Relaxed structures: NiSi2

In NiSi2, every Si atom was replaced by Cu, Mo or W. Each began in the structure of NiSi2, and the atoms and the lattice relaxed within its symmetry.

NiMo2 (Fm-3m), unstable to distortion according to a learned potential, relaxed in r2SCAN (VASP):
{"group": "Fm-3m", "cell": {"a": 5.72}, "sites": [["Mo", "8c", 0.25, 0.25, 0.25], ["Ni", "4a", 0, 0, 0]]}

NiW2 (Fm-3m), unstable to distortion according to a learned potential, relaxed in r2SCAN (VASP):
{"group": "Fm-3m", "cell": {"a": 5.72}, "sites": [["Ni", "4a", 0, 0, 0], ["W", "8c", 0.25, 0.25, 0.25]]}
